Relaxed structures: InSbTe3

Hydrostatic pressure was applied to InSbTe3. The atoms and the lattice relaxed at each pressure.

InSbTe3 (Cm), unstable to distortion according to a learned potential, relaxed in PBEsol (GPAW):
{"group": "Cm", "cell": {"a": 13.507, "b": 4.283, "c": 6.666, "beta": 110.31}, "sites": [["In", "2a", 0.1558, 0, 0.3734], ["Sb", "2a", 0.3272, 0.5, 0.1001], ["Te", "2a", 0.1431, 0.5, 0.6339], ["Te", "2a", 0.3748, 0, 0.4248], ["Te", "2a", 0.4991, 0.5, 0.968]]}

InSbTe3 (Cm), at 0.5 GPa, relaxed in PBEsol (GPAW):
{"group": "Cm", "cell": {"a": 13.397, "b": 4.256, "c": 6.531, "beta": 109.83}, "sites": [["In", "2a", 0.1553, 0, 0.3685], ["Sb", "2a", 0.3273, 0.5, 0.1032], ["Te", "2a", 0.1423, 0.5, 0.6365], ["Te", "2a", 0.3771, 0, 0.4344], ["Te", "2a", 0.498, 0.5, 0.9576]]}

InSbTe3 (Cm), at 1 GPa, relaxed in PBEsol (GPAW):
{"group": "Cm", "cell": {"a": 13.296, "b": 4.229, "c": 6.451, "beta": 109.51}, "sites": [["In", "2a", 0.1548, 0, 0.3647], ["Sb", "2a", 0.3269, 0.5, 0.1054], ["Te", "2a", 0.1423, 0.5, 0.6385], ["Te", "2a", 0.3788, 0, 0.4406], ["Te", "2a", 0.4971, 0.5, 0.9509]]}

InSbTe3 (Cm), at 2 GPa, relaxed in PBEsol (GPAW):
{"group": "Cm", "cell": {"a": 13.049, "b": 4.175, "c": 6.352, "beta": 108.78}, "sites": [["In", "2a", 0.3466, 0.5, 0.6425], ["Sb", "2a", 0.1748, 0, 0.8902], ["Te", "2a", 0.0042, 0, 0.0592], ["Te", "2a", 0.1181, 0.5, 0.5502], ["Te", "2a", 0.3563, 0, 0.3578]]}
